Relaxed structures: ZrO2

In ZrO2, one O atom in 16 (3-fold site) was replaced by H, N or P. All runs used one cell of 24 atoms, in which the atoms and the lattice relaxed.

N substituting for O (3-fold site) in ZrO2 (P21/c), 1 in 16, spin-polarized, relaxed in PBEsol (Quantum ESPRESSO):
24
Lattice="-4.2671 -0.0069 -5.1988 5.1681 5.2417 -0.0171 5.1317 -5.2055 -0.0013" pbc="T T T"
O -1.443 1.362 -5.108
O 3.744 1.358 -5.114
O 5.512 -0.79 -4.36
O 0.331 -0.816 -4.314
Zr -3.023 0.218 -4.107
Zr 2.099 0.243 -4.115
Zr 4.333 -2.348 -3.709
Zr 4.365 2.836 -3.692
O 0.988 -3.395 -3.493
O 0.955 1.814 -3.478
O 2.769 -1.255 -2.712
O 2.788 3.978 -2.698
O 3.278 -3.948 -2.509
O 3.242 1.279 -2.514
O 5.07 -1.746 -1.751
O 5.08 3.402 -1.727
Zr 1.721 -2.816 -1.517
Zr 1.693 2.406 -1.521
Zr 3.853 -0.222 -1.088
Zr 9.068 -0.187 -1.102
O 0.543 0.81 -0.879
N 5.659 0.835 -0.905
O 2.303 -1.356 -0.076
O 7.465 -1.309 -0.117

P substituting for O (3-fold site) in ZrO2 (P21/c), 1 in 16, spin-polarized, relaxed in PBEsol (Quantum ESPRESSO):
24
Lattice="-4.3054 -0.0641 -5.1527 5.2648 5.4142 -0.0006 5.0953 -5.2465 0.0091" pbc="T T T"
O -2.02 -1.418 -5.129
O -1.509 1.375 -5.026
O 3.739 1.47 -5.002
O 5.472 -0.72 -4.262
O 0.282 -0.679 -4.246
Zr 2.104 0.29 -4.036
Zr 1.953 -5.058 -3.943
O 1.07 -3.221 -3.606
Zr 4.32 -2.376 -3.636
Zr 4.458 2.98 -3.608
O 1.021 1.94 -3.49
O 2.722 -1.168 -2.642
O 2.917 4.072 -2.606
O 3.323 -3.962 -2.483
O 3.233 1.367 -2.441
O 5.196 3.498 -1.651
O 4.868 -1.946 -1.608
Zr 1.833 -2.723 -1.494
P 5.968 0.479 -1.55
Zr 1.636 2.473 -1.436
Zr 9.12 -0.081 -1.05
Zr 3.671 -0.13 -0.998
O 0.587 0.738 -0.88
O 7.483 -1.266 -0.05
